Relaxed structures: AlBiO2

In AlBiO2, a fraction x of the Bi atoms was replaced by Sb. Every composition used one cell of 12 atoms with 3 of these sites, and the atoms and the lattice relaxed.

AlBiO2 (C2/m), relaxed in PBEsol (our DFT code):
{"group": "C2/m", "cell": {"a": 5.324, "b": 3.074, "c": 6.891, "beta": 104.89}, "sites": [["Al", "2c", 0, 0, 0.5], ["Bi", "2b", 0, 0.5, 0], ["O", "4i", 0.1206, 0.5, 0.3616]]}

AlBiO2 (C2/m), relaxed in LDA (VASP):
{"group": "C2/m", "cell": {"a": 5.289, "b": 3.053, "c": 6.84, "beta": 104.88}, "sites": [["Al", "2d", 0, 0.5, 0.5], ["Bi", "2a", 0, 0, 0], ["O", "4i", 0.1208, 0, 0.362]]}

AlBiO2 (C2/m), relaxed in TM (VASP):
{"group": "C2/m", "cell": {"a": 5.316, "b": 3.07, "c": 6.907, "beta": 104.83}, "sites": [["Al", "2c", 0, 0, 0.5], ["Bi", "2b", 0, 0.5, 0], ["O", "4i", 0.1208, 0.5, 0.3619]]}

AlBiO2 (C2/m), relaxed in HISS (our DFT code):
{"group": "C2/m", "cell": {"a": 5.292, "b": 3.056, "c": 6.856, "beta": 104.86}, "sites": [["Al", "2c", 0, 0, 0.5], ["Bi", "2b", 0, 0.5, 0], ["O", "4i", 0.1205, 0.5, 0.3612]]}

Al3Bi2SbO6 (C2/m), relaxed in LDA (VASP):
{"group": "C2/m", "cell": {"a": 5.255, "b": 9.1, "c": 6.791, "beta": 104.89}, "sites": [["Al", "2c", 0, 0, 0.5], ["Al", "4h", 0, 0.3335, 0.5], ["Bi", "4g", 0, 0.1665, 0], ["O", "4i", 0.1164, 0.5, 0.3553], ["O", "8j", 0.1221, 0.1656, 0.3625], ["Sb", "2b", 0, 0.5, 0]]}

Al3Bi2SbO6 (C2/m), relaxed in r2SCAN (our DFT code):
{"group": "C2/m", "cell": {"a": 5.291, "b": 9.164, "c": 6.857, "beta": 104.86}, "sites": [["Al", "2c", 0, 0, 0.5], ["Al", "4h", 0, 0.3333, 0.5], ["Bi", "4g", 0, 0.1665, 0], ["O", "4i", 0.1166, 0.5, 0.356], ["O", "8j", 0.1221, 0.1656, 0.3627], ["Sb", "2b", 0, 0.5, 0]]}

Al3Bi2SbO6 (C2/m), relaxed in TM (VASP):
{"group": "C2/m", "cell": {"a": 5.277, "b": 9.139, "c": 6.853, "beta": 104.81}, "sites": [["Al", "2c", 0, 0, 0.5], ["Al", "4h", 0, 0.3334, 0.5], ["Bi", "4g", 0, 0.1665, 0], ["O", "4i", 0.1159, 0.5, 0.3546], ["O", "8j", 0.1222, 0.1655, 0.3625], ["Sb", "2b", 0, 0.5, 0]]}

Al3Bi2SbO6 (C2/m), relaxed in HSE06 (our DFT code):
{"group": "C2/m", "cell": {"a": 5.282, "b": 9.148, "c": 6.833, "beta": 104.88}, "sites": [["Al", "2c", 0, 0, 0.5], ["Al", "4h", 0, 0.3334, 0.5], ["Bi", "4g", 0, 0.1665, 0], ["O", "4i", 0.1162, 0.5, 0.355], ["O", "8j", 0.122, 0.1656, 0.3621], ["Sb", "2b", 0, 0.5, 0]]}

Al3Bi2SbO6 (C2/m), relaxed in HISS (our DFT code):
{"group": "C2/m", "cell": {"a": 5.26, "b": 9.109, "c": 6.806, "beta": 104.88}, "sites": [["Al", "2c", 0, 0, 0.5], ["Al", "4h", 0, 0.3334, 0.5], ["Bi", "4g", 0, 0.1665, 0], ["O", "4i", 0.116, 0.5, 0.3547], ["O", "8j", 0.1219, 0.1655, 0.3619], ["Sb", "2b", 0, 0.5, 0]]}

Al3BiSb2O6 (C2/m), relaxed in r2SCAN (our DFT code):
{"group": "C2/m", "cell": {"a": 5.255, "b": 9.102, "c": 6.807, "beta": 104.89}, "sites": [["Al", "2c", 0, 0, 0.5], ["Al", "4h", 0, 0.3333, 0.5], ["Bi", "2b", 0, 0.5, 0], ["O", "4i", 0.1232, 0.5, 0.3632], ["O", "8j", 0.1178, 0.1677, 0.3564], ["Sb", "4g", 0, 0.1669, 0]]}

Al3BiSb2O6 (C2/m), relaxed in HSE06 (our DFT code):
{"group": "C2/m", "cell": {"a": 5.246, "b": 9.089, "c": 6.782, "beta": 104.89}, "sites": [["Al", "2d", 0, 0.5, 0.5], ["Al", "4h", 0, 0.1667, 0.5], ["Bi", "2a", 0, 0, 0], ["O", "4i", 0.1232, 0, 0.3627], ["O", "8j", 0.1176, 0.3323, 0.3556], ["Sb", "4g", 0, 0.333, 0]]}

AlSbO2 (C2/m), relaxed in PBEsol (our DFT code):
{"group": "C2/m", "cell": {"a": 5.218, "b": 3.012, "c": 6.743, "beta": 104.89}, "sites": [["Al", "2d", 0, 0.5, 0.5], ["O", "4i", 0.1189, 0, 0.3562], ["Sb", "2a", 0, 0, 0]]}

AlSbO2 (started in C2/m), relaxed in r2SCAN (our DFT code):
{"group": "R-3m", "cell": {"a": 3.013, "c": 19.577}, "sites": [["Al", "3a", 0, 0, 0], ["O", "6c", 0, 0, 0.3811], ["Sb", "3b", 0, 0, 0.5]]}

AlSbO2 (C2/m), relaxed in TM (VASP):
{"group": "C2/m", "cell": {"a": 5.198, "b": 3.001, "c": 6.736, "beta": 104.81}, "sites": [["Al", "2c", 0, 0, 0.5], ["O", "4i", 0.1188, 0.5, 0.3556], ["Sb", "2b", 0, 0.5, 0]]}

AlSbO2 (C2/m), relaxed in HSE06 (our DFT code):
{"group": "C2/m", "cell": {"a": 5.21, "b": 3.007, "c": 6.73, "beta": 104.93}, "sites": [["Al", "2d", 0, 0.5, 0.5], ["O", "4i", 0.1188, 0, 0.3561], ["Sb", "2a", 0, 0, 0]]}

AlSbO2 (C2/m), relaxed in HISS (our DFT code):
{"group": "C2/m", "cell": {"a": 5.188, "b": 2.996, "c": 6.701, "beta": 104.91}, "sites": [["Al", "2c", 0, 0, 0.5], ["O", "4i", 0.1188, 0.5, 0.3559], ["Sb", "2b", 0, 0.5, 0]]}
